Relaxed structures: In4Al4P7As

One point defect at a time was put into In4Al4P7As: Al vacancy (site 4 of 4); In vacancy (site 3 of 4). The perfect cell has 32 atoms. Its lattice was held, and the atoms relaxed.

In4Al4P7As (Pm), relaxed in PBEsol:
{"group": "Pm", "cell": {"a": 6.971, "b": 4.023, "c": 13.372, "beta": 100.08}, "sites": [["Al", "1a", 0.2472, 0, 0.7466], ["Al", "1b", 0.0037, 0.5, 0.5099], ["Al", "1b", 0.2549, 0.5, 0.2506], ["Al", "1b", 0.7513, 0.5, 0.7482], ["As", "1b", 0.9582, 0.5, 0.3243], ["In", "1a", 0.0025, 0, 0.9969], ["In", "1a", 0.4971, 0, 0.502], ["In", "1a", 0.7471, 0, 0.2514], ["In", "1b", 0.4947, 0.5, 0.9925], ["P", "1a", 0.1747, 0, 0.5675], ["P", "1a", 0.4213, 0, 0.3088], ["P", "1a", 0.6867, 0, 0.0602], ["P", "1a", 0.9356, 0, 0.8032], ["P", "1b", 0.1915, 0.5, 0.0707], ["P", "1b", 0.4323, 0.5, 0.7987], ["P", "1b", 0.7014, 0.5, 0.5682]]}

A neutral Al vacancy (site 4 of 4) in In4Al4P7As (Pm), 32-atom cell, relaxed in PBEsol:
31
Lattice="0 8.0468 0 6.9715 -4.0234 -0.0044 -4.6393 0 -13.1629" pbc="T T T"
In -1.079 -2.012 -13.101
In -1.124 2.012 -13.086
P 2.318 -0.014 -10.588
P 2.318 4.037 -10.588
P -1.147 2.012 -10.524
P -1.165 6.035 -10.517
Al 3.458 2.012 -9.854
Al 3.487 -2.012 -9.839
Al 0.016 -0.001 -9.828
Al 0.016 4.025 -9.828
P 3.439 -2.012 -7.462
P 0.108 -0.001 -7.46
P 3.378 2.012 -7.453
P 0.108 4.025 -7.46
Al 1.183 -2.012 -6.713
Al 1.134 2.012 -6.615
In -2.282 4.04 -6.548
In -2.282 8.031 -6.548
As 1.116 6.035 -4.251
As 0.665 2.012 -4.147
P 4.885 -0.055 -4.02
P 4.885 4.079 -4.02
In 2.422 0.09 -3.356
In 2.422 3.934 -3.356
Al -1.169 6.035 -3.315
P 5.753 -2.012 -1.171
P 5.832 2.012 -0.929
P 2.304 -0.001 -0.817
P 2.304 4.024 -0.817
In 6.895 -3.936 -0.008
In 6.895 -0.088 -0.008

A neutral In vacancy (site 3 of 4) in In4Al4P7As (Pm), 32-atom cell, relaxed in PBEsol:
31
Lattice="0 8.0468 0 6.9715 -4.0234 -0.0044 -4.6393 0 -13.1629" pbc="T T T"
In -4.483 4.023 -13.159
In -1.206 2.105 -13.116
In 2.3 4.023 -13.128
In -1.206 5.941 -13.116
P 2.36 0 -10.592
P 2.312 4.023 -10.569
P -1.165 2.011 -10.538
P -1.165 6.036 -10.538
Al 0.04 0 -9.87
Al 3.476 -2.018 -9.831
Al 3.476 2.018 -9.831
Al -0.003 4.023 -9.846
P 3.383 -2.028 -7.452
P 0.12 0 -7.48
P 3.383 2.028 -7.452
P 0.063 4.023 -7.482
Al 1.131 2.04 -6.663
Al 1.131 6.006 -6.663
In -2.281 0 -6.581
In 4.645 0 -6.603
As 1.079 2.28 -4.189
As 1.079 5.767 -4.189
P 4.656 0 -4.056
P 5.019 4.023 -4.067
In 2.218 0 -3.331
Al 5.777 -1.935 -3.232
Al 5.777 1.935 -3.232
P 2.376 4.023 -1.194
P 5.798 -1.972 -0.872
P 5.798 1.972 -0.872
P 2.324 0 -0.8

A neutral In vacancy (site 3 of 4) in In4Al4P7As (Pm), 32-atom cell, relaxed in r2SCAN:
31
Lattice="0 8.0665 0 6.9957 -4.0332 -0.0009 -4.6621 0 -13.2126" pbc="T T T"
In -1.211 2.11 -13.152
In -4.516 4.033 -13.205
In 2.303 4.033 -13.168
In -1.211 5.957 -13.152
P 2.359 0 -10.625
P -1.173 2.018 -10.566
P 2.315 4.033 -10.599
P -1.173 6.049 -10.566
Al 3.483 -2.021 -9.865
Al 0.033 0 -9.912
Al 3.483 2.021 -9.865
Al -0.005 4.033 -9.871
P 3.388 -2.028 -7.481
P 0.11 0 -7.533
P 3.388 2.028 -7.481
P 0.068 4.033 -7.507
Al 1.13 2.034 -6.714
Al 1.13 6.033 -6.714
In -2.294 0 -6.626
In -2.334 4.033 -6.623
As 1.033 2.167 -4.245
As 1.033 5.899 -4.245
P 4.691 0 -4.065
P 5.083 4.033 -4.101
In 2.263 0 -3.307
Al 5.789 -1.94 -3.225
Al 5.789 1.94 -3.225
P 2.38 4.033 -1.147
P 5.818 -1.981 -0.873
P 5.818 1.981 -0.873
P 2.335 0 -0.779
